Trigonal Ga3AlP3Sb from first principles

Ga3AlP3Sb was built from Ga3AlAs3Sb (P3m1; itself made from GaAs by substitution) by replacing As by P.

We optimised the atoms and lattice with plane-wave PBEsol in VASP, keeping the symmetry. We then ran the hybrid HSE06 (VASP) on the result. For comparison we relaxed it with the machine-learned potential MACE-MPA-0 and SCAN (GPAW).

Computing times, on virtual CPUs of a shared server
Method | k-points | One run
PBEsol (VASP) | 7×7×2 | not given
SCAN (GPAW) | 7×7×2 | 2 min on 2 CPUs
HSE06 (VASP) | 4×4×1 | not given
MACE-MPA-0 | n/a | under 1 s on 1 CPU
One run is the wall time to compute the 8-atom cell from scratch, at fixed geometry with those k-points, plus any analysis of its bands, orbitals and charges, which differs between methods.

The formation energy's elemental references include orthorhombic P. The hardness isn't simulated, but is estimated as 0.151 times the shear modulus, by Teter's empirical rule. In tests on known covalent crystals, that was typically within 20% of the measured hardness, and at times 50% off. It leaves out the hardening of real samples by alloying, dopants and other defects.

Trigonal, P3m1 (No. 156), with a = 3.955 Å, c = 13.114 Å
Al 1b (1/3, 2/3, 0.5199)
Ga 1c (2/3, 1/3, 0.2310), 1b (1/3, 2/3, 0.9944), 1c (2/3, 1/3, 0.7573)
P 1b (1/3, 2/3, 0.1755), 1b (1/3, 2/3, 0.7002), 1c (2/3, 1/3, 0.9380)
Sb 1c (2/3, 1/3, 0.4318)

Al has 1 P at 2.36 and 3 Sb at 2.56 Å.

At 0 K, PBEsol finds no imaginary vibration at the zone centre.

Property | PBEsol | HSE06 | MACE-MPA-0 | SCAN
Band gap (eV) | 0.00 | 0.28 | n/a | n/a
Formation energy (eV/atom) | −0.262 | n/a | −0.318 | −0.333
Volume per atom (Å³) | 22.21 | n/a | 23.09 | 22.44
Bulk modulus (GPa) | 71 | n/a | 68 | n/a
Vickers hardness estimate (GPa) | 5.4 | n/a | 5.2 | n/a
Shear modulus (GPa) | 36 | n/a | 34 | n/a

It has no band gap in PBEsol.